Relaxed structures: GeSi2N4

In GeSi2N4, every Ge atom was replaced by Zr or Hf. Each began in the structure of GeSi2N4, and the atoms and the lattice relaxed within its symmetry.

ZrSi2N4 (P21/m), held on the lattice of GeSi2N4, relaxed in PBEsol (VASP):
{"group": "P2_1/m", "cell": {"a": 7.742, "b": 2.965, "c": 7.772, "beta": 119.64}, "sites": [["N", "2e", 0.0359, 0.25, 0.2619], ["N", "2e", 0.281, 0.75, 0.6118], ["N", "2e", 0.3714, 0.75, 0.3359], ["N", "2e", 0.3894, 0.25, 0.058], ["Si", "2e", 0.1603, 0.75, 0.3597], ["Si", "2e", 0.4698, 0.25, 0.3075], ["Zr", "2e", 0.2715, 0.75, 0.8683]]}
